Relaxed structures: Sr2Ag2SeTeF2

In Sr2Ag2SeTeF2, one Sr atom in 8 (site 1 of 2) was replaced by K or Y. All runs used one cell of 32 atoms, in which the atoms and the lattice relaxed.

Sr2Ag2SeTeF2 (P4mm), relaxed in r2SCAN:
{"group": "P4mm", "cell": {"a": 4.246, "c": 9.515}, "sites": [["Ag", "2c", 0, 0.5, 0.9998], ["F", "2c", 0, 0.5, 0.5204], ["Se", "1b", 0.5, 0.5, 0.8094], ["Sr", "1a", 0, 0, 0.6639], ["Sr", "1b", 0.5, 0.5, 0.3823], ["Te", "1a", 0, 0, 0.2057]]}

K substituting for Sr (site 1 of 2) in Sr2Ag2SeTeF2 (P4mm), 1 in 8, relaxed in r2SCAN:
{"group": "I4mm", "cell": {"a": 8.516, "c": 19.186}, "sites": [["Ag", "8d", 0, 0.2484, 0.4997], ["Ag", "8d", 0, 0.2494, 0.0026], ["F", "8d", 0, 0.2459, 0.7385], ["F", "8d", 0, 0.2683, 0.2438], ["K", "2a", 0, 0, 0.1686], ["Se", "8c", 0.2465, 0.2465, 0.5924], ["Sr", "2a", 0, 0, 0.666], ["Sr", "4b", 0, 0.5, 0.1681], ["Sr", "8c", 0.25, 0.25, 0.3049], ["Te", "2a", 0, 0, 0.3969], ["Te", "2a", 0, 0, 0.9], ["Te", "4b", 0, 0.5, 0.4006]]}

K substituting for Sr (site 1 of 2) in Sr2Ag2SeTeF2 (P4mm), 1 in 8, relaxed in PBEsol:
{"group": "I4mm", "cell": {"a": 8.435, "c": 18.803}, "sites": [["Ag", "8d", 0, 0.2484, 0.4999], ["Ag", "8d", 0, 0.2499, 0.0023], ["F", "8d", 0, 0.2458, 0.7383], ["F", "8d", 0, 0.2682, 0.2441], ["K", "2a", 0, 0, 0.1675], ["Se", "8c", 0.2471, 0.2471, 0.5919], ["Sr", "2a", 0, 0, 0.6645], ["Sr", "4b", 0, 0.5, 0.1669], ["Sr", "8c", 0.2498, 0.2498, 0.8063], ["Te", "2a", 0, 0, 0.3974], ["Te", "2a", 0, 0, 0.9004], ["Te", "4b", 0, 0.5, 0.4008]]}

Y substituting for Sr (site 1 of 2) in Sr2Ag2SeTeF2 (P4mm), 1 in 8, relaxed in r2SCAN:
{"group": "I4mm", "cell": {"a": 8.432, "c": 19.172}, "sites": [["Ag", "8d", 0, 0.2468, 0.503], ["Ag", "8d", 0, 0.2514, 0.9987], ["F", "8d", 0, 0.231, 0.2361], ["F", "8d", 0, 0.2541, 0.7394], ["Se", "8c", 0.2386, 0.2386, 0.0988], ["Sr", "2a", 0, 0, 0.6679], ["Sr", "4b", 0, 0.5, 0.1654], ["Sr", "8c", 0.2497, 0.2497, 0.8097], ["Te", "2a", 0, 0, 0.3956], ["Te", "2a", 0, 0, 0.8949], ["Te", "4b", 0, 0.5, 0.396], ["Y", "2a", 0, 0, 0.1723]]}

Y substituting for Sr (site 1 of 2) in Sr2Ag2SeTeF2 (P4mm), 1 in 8, relaxed in PBEsol:
{"group": "I4mm", "cell": {"a": 8.374, "c": 18.674}, "sites": [["Ag", "8d", 0, 0.2495, 0.9989], ["Ag", "8d", 0, 0.2509, 0.5032], ["F", "8d", 0, 0.2297, 0.2356], ["F", "8d", 0, 0.2547, 0.7398], ["Se", "8c", 0.2414, 0.2414, 0.0978], ["Sr", "2a", 0, 0, 0.6676], ["Sr", "4b", 0, 0.5, 0.164], ["Sr", "8c", 0.2498, 0.2498, 0.311], ["Te", "2a", 0, 0, 0.3996], ["Te", "2a", 0, 0, 0.8946], ["Te", "4b", 0, 0.5, 0.3961], ["Y", "2a", 0, 0, 0.1692]]}
